Relaxed structures from a DFT study of B on In's site in InSb (F-43m)

They can include metastable forms and reference structures, such as a clean host or a free molecule. Learned potentials proposed many of the starting structures, and made any amorphous part.

A periodic cell (BIn26Sb27, charge -4), relaxed in DD-RSH-CAM:
54
Lattice="9.7811 0 -9.7811 0 9.7811 -9.7811 9.7811 9.7811 0" pbc="T T T"
In 16.394 16.378 -19.446
Sb 11.078 11.114 -18.263
Sb 18.159 18.259 -18.212
Sb 14.619 14.649 -17.973
In 12.923 9.796 -16.427
In 9.82 12.914 -16.391
In 19.419 16.388 -16.446
In 16.37 19.438 -16.386
In 16.265 13.076 -16.277
In 13.079 16.272 -16.259
Sb 11.37 8.128 -14.721
Sb 8.115 11.398 -14.707
Sb 14.659 11.35 -14.684
Sb 11.368 14.652 -14.712
Sb 14.672 17.968 -14.671
Sb 17.971 14.663 -14.649
In 13.021 6.533 -13.051
In 9.775 9.79 -13.063
In 13.073 13.079 -13.074
In 16.261 16.266 -13.088
In 19.513 12.923 -12.966
In 6.54 13.041 -13.026
In 12.959 19.435 -12.967
In 16.388 9.804 -12.947
In 9.887 16.382 -12.944
Sb 11.418 4.864 -11.418
Sb 8.141 8.133 -11.428
Sb 14.686 8.133 -11.397
Sb 4.859 11.399 -11.449
Sb 11.419 11.429 -11.426
Sb 8.14 14.73 -11.417
Sb 14.706 14.666 -11.372
Sb 11.133 18.261 -11.175
Sb 18.227 11.14 -11.113
In 12.9 16.387 -9.932
In 9.784 6.5 -9.778
In 6.505 9.787 -9.795
In 13.056 9.796 -9.774
In 16.372 12.919 -9.832
In 9.775 13.075 -9.788
B 9.757 19.476 -9.802
In 3.174 12.905 -9.737
Sb 4.845 8.129 -8.198
Sb 11.408 14.735 -8.158
Sb 8.138 4.867 -8.147
Sb 11.423 8.143 -8.134
Sb 8.136 11.428 -8.146
Sb 14.698 11.412 -8.118
In 6.506 6.534 -6.54
In 9.781 9.796 -6.501
In 13.005 13.041 -6.547
Sb 4.882 4.888 -4.897
Sb 8.157 8.134 -4.87
Sb 11.439 11.406 -4.856

A periodic cell (BIn26Sb27, charge -3, net moment 1 μB), relaxed in DD-RSH-CAM:
54
Lattice="9.7811 0 -9.7811 0 9.7811 -9.7811 9.7811 9.7811 0" pbc="T T T"
In 16.393 16.385 -19.464
Sb 11.095 11.137 -18.25
Sb 18.178 18.237 -18.181
Sb 14.635 14.645 -17.974
In 12.934 9.806 -16.419
In 9.793 12.932 -16.393
In 19.452 16.378 -16.414
In 16.355 19.438 -16.387
In 16.277 13.071 -16.277
In 13.076 16.265 -16.265
Sb 11.384 8.142 -14.711
Sb 8.108 11.398 -14.709
Sb 14.665 11.36 -14.677
Sb 11.371 14.646 -14.7
Sb 14.679 17.943 -14.663
Sb 17.97 14.66 -14.645
In 9.771 9.795 -13.066
In 13.071 13.071 -13.061
In 16.276 16.266 -13.069
In 13.035 6.548 -13.046
In 19.525 12.936 -12.966
In 6.534 13.046 -13.033
In 12.959 19.436 -12.979
In 16.403 9.825 -12.935
In 9.881 16.386 -12.943
Sb 4.862 11.397 -11.454
Sb 11.414 4.886 -11.423
Sb 8.143 8.142 -11.426
Sb 14.693 8.151 -11.392
Sb 11.416 11.423 -11.422
Sb 8.147 14.719 -11.414
Sb 14.706 14.661 -11.372
Sb 11.165 18.239 -11.153
Sb 18.233 11.163 -11.103
In 12.932 16.378 -9.896
In 9.784 6.516 -9.777
In 6.505 9.791 -9.794
In 13.052 9.796 -9.767
In 3.172 12.926 -9.77
In 16.37 12.932 -9.815
In 9.775 13.064 -9.785
Sb 4.859 8.139 -8.183
Sb 11.406 14.721 -8.158
Sb 8.136 4.886 -8.149
Sb 11.427 8.141 -8.129
Sb 8.141 11.421 -8.143
Sb 14.693 11.412 -8.116
In 6.517 6.547 -6.523
In 9.791 9.795 -6.5
In 13.011 13.049 -6.541
Sb 4.883 4.897 -4.895
Sb 8.167 8.148 -4.859
Sb 11.442 11.409 -4.857
B 9.739 9.703 -0.035

A periodic cell (BIn26Sb27, charge -1, net moment 1 μB), relaxed in DD-RSH-CAM:
54
Lattice="9.7811 0 -9.7811 0 9.7811 -9.7811 9.7811 9.7811 0" pbc="T T T"
In 16.375 16.38 -19.508
Sb 11.141 11.161 -18.209
Sb 18.171 18.196 -18.148
Sb 14.659 14.658 -17.953
In 12.963 9.809 -16.383
In 19.516 16.373 -16.365
In 16.363 19.513 -16.367
In 16.298 13.067 -16.275
In 13.073 16.294 -16.273
Sb 11.405 8.158 -14.683
Sb 8.137 11.411 -14.682
Sb 14.674 11.389 -14.667
Sb 11.396 14.657 -14.683
Sb 14.685 17.955 -14.659
Sb 17.962 14.667 -14.641
In 9.778 3.179 -12.956
In 13.051 6.545 -13.04
In 9.781 9.794 -13.045
In 6.537 13.06 -13.03
In 13.068 13.066 -13.038
In 16.289 16.292 -13.05
In 9.844 16.38 -12.965
In 12.979 19.512 -12.976
In 16.393 9.819 -12.948
Sb 11.413 4.906 -11.411
Sb 8.146 8.155 -11.417
Sb 14.689 8.161 -11.396
Sb 4.889 11.409 -11.427
Sb 11.419 11.422 -11.413
Sb 8.163 14.702 -11.402
Sb 14.702 14.666 -11.375
Sb 11.201 18.196 -11.165
Sb 18.211 11.172 -11.123
In 6.601 3.178 -9.774
In 9.785 6.54 -9.776
In 6.523 9.795 -9.779
In 13.045 9.792 -9.77
In 9.784 13.05 -9.775
In 12.979 16.371 -9.821
B 9.76 19.497 -9.801
Sb 4.884 8.158 -8.156
Sb 11.407 14.7 -8.151
Sb 8.152 4.906 -8.147
Sb 11.427 8.147 -8.132
Sb 8.149 11.423 -8.137
Sb 14.68 11.411 -8.13
In 9.781 3.182 -6.6
In 6.525 6.546 -6.508
In 9.792 9.792 -6.51
In 13.029 13.055 -6.526
Sb 4.892 4.895 -4.889
Sb 8.168 8.159 -4.867
Sb 11.428 11.413 -4.872
In 3.184 3.179 -0.008
